Tetragonal Cr3Pt12Al from first principles

The starting structure is a calculated one from the Alexandria database (agm005876273).

Our DFT code relaxed the cell in PBEsol, with our DFT code's soft PAW datasets, plane waves to 420 eV, Gaussian smearing of 0.1 eV. That geometry also served for the hybrid HSE06 (our DFT code). A copy was also relaxed with the machine-learned potential PET-OMat-S.

Computing times, on virtual CPUs of a shared AMD EPYC server
Method | k-points | One run
PBEsol (our DFT code) | 8×8×2 | 1.7 min on 1 CPU
OFR2 (VASP) | 8×8×2 | not given
r2SCAN (VASP) | 8×8×2 | not given
HSE06 (our DFT code) | 8×8×2 | 2.8 min on 16 CPUs
HISS (our DFT code) | 8×8×2 | 2.6 min on 16 CPUs
PET-OMat-S | n/a | under 1 s on 1 CPU
PBEsol+DMFT (w2dynamics) | 10×10×2 | not given
One run is the wall time to compute the 16-atom cell from scratch, at fixed geometry with those k-points, plus any analysis of its bands, orbitals and charges, which differs between methods. DMFT's k-points and times are for primitive cells, which can have fewer atoms, and one run covers its bands and all the iterations of its loop.

HSE06 tends to make a metal's bands too wide and its moments too large, so a GGA is often nearer to measurement. Bulk Cr3Pt12Al was computed with parallel spins. At its relaxed geometry under PBEsol, the lower of two antiparallel starts ends about 50 meV per magnetic atom higher, and no other order was tried. A review of the runs doubts the spin moment per atom from HISS (our DFT code), as the run may have ended in a false, metastable or unconverged electronic or spin state.

The crystal is tetragonal (P4/mmm). Its primitive cell in extended XYZ format, in Å:
16
Lattice="3.8658 0 0 0 3.8658 0 0 0 15.4588" pbc="T T T"
Al 0 0 7.729
Cr 0 0 0
Cr 0 0 3.842
Cr 0 0 11.616
Pt 1.933 1.933 0
Pt 1.933 1.933 7.729
Pt 1.933 1.933 3.859
Pt 1.933 1.933 11.6
Pt 0 1.933 1.928
Pt 0 1.933 13.531
Pt 1.933 0 1.928
Pt 1.933 0 13.531
Pt 0 1.933 5.78
Pt 0 1.933 9.679
Pt 1.933 0 5.78
Pt 1.933 0 9.679

Formation energy (eV/atom): PBEsol gives −0.347, PET-OMat-S gives −0.361
Spin moment per atom (μB): PBEsol gives 0.48, HSE06 gives 0.52
Volume per atom (Å³): PBEsol gives 14.44, PET-OMat-S gives 14.97
Bulk modulus (GPa): PET-OMat-S gives 204

It has no band gap in PBEsol, and the states at the Fermi level are mainly Pt d and Cr d. It has none in HSE06 or HISS either. Local-orbital PBEsol in the program CP2K has no result, as it didn't converge within the allowed steps. Dynamical mean-field theory (PBEsol+DMFT in w2dynamics; U = 4.5 eV and J = 0.7 eV on Cr d) describes the paramagnet at 600 K. Such results depend on U and J. The paramagnet is a bad metal, in which d electrons of Cr scatter too strongly to form quasiparticles, so it has no mass enhancement. It has unscreened d moments of up to 3.5 μB.

At 0 K, PET-OMat-S finds no imaginary vibration in a supercell of 64 atoms.